Crystal record: CuSbSeTe (R-3m)

CuSbSeTe was derived from CuBiSeTe (R-3m) by replacing Bi by Sb.

VASP relaxed the cell in r2SCAN+D3(BJ), with PBE PAW potentials (Cu, Se, Sb, Te), a 500 eV cutoff, Gaussian smearing of 0.02 eV. That geometry also served for the hybrid HSE06+D3(BJ) (VASP). A copy was also relaxed with rev-vdW-DF2 (VASP) and the machine-learned potential PET-OMat-S+D3(BJ).

Computing times, on virtual CPUs of a shared Intel Xeon server
Method | k-points | One run
r2SCAN+D3(BJ) (VASP) | 6×6×6 | 3.4 min on 4 CPUs
rev-vdW-DF2 (VASP) | 6×6×6 | 3.2 min on 2 CPUs
rSCAN (VASP) | 6×6×6 | 11 min on 2 CPUs
mTASK (VASP) | 6×6×6 | 45 min on 1 CPU
B3LYP (VASP) | 4×4×4 | 7.9 min on 16 CPUs
HSE06+D3(BJ) (VASP) | 4×4×4 | 11 min on 16 CPUs
PET-OMat-S+D3(BJ) | n/a | under 1 s on 1 CPU
One run is the wall time to compute the 8-atom cell from scratch, at fixed geometry with those k-points, plus any analysis of its bands, orbitals and charges, which differs between methods.

Spin-orbit coupling is left out of the properties listed below, though the crystal holds Sb and Te.

Trigonal, R-3m (No. 166, hexagonal axes), with a = 4.139 Å, c = 40.947 Å
Cu 6c (0, 0, 0.3153)
Se 6c (0, 0, 0.2028)
Te 6c (0, 0, 0.3783)
Sb 6c (0, 0, 0.0956)

Sb has 3 Se at 2.79 and 3 Te at 3.16 Å.

Property | r2SCAN+D3(BJ) | HSE06+D3(BJ) | rev-vdW-DF2 | PET-OMat-S+D3(BJ)
Band gap (eV) | 0.51 | 0.86 | 0.30 | n/a
Formation energy (eV/atom) | −0.114 | n/a | −0.098 | −0.078
Volume per atom (Å³) | 25.31 | n/a | 25.83 | 24.74
Bulk modulus (GPa) | n/a | n/a | n/a | 43
Harmonic-mean electron mass (m_e) | 0.130 | n/a | 0.123 | n/a
Harmonic-mean hole mass (m_e) | 0.44 | n/a | 0.42 | n/a

In r2SCAN+D3(BJ) the gap is indirect; the valence edge is mainly Cu d, Se p and Te p. The hybrid B3LYP in the program VASP disagrees on the band gap, giving 1.26 eV.

At 0 K, PET-OMat-S+D3(BJ) finds no imaginary vibration in a supercell of 32 atoms.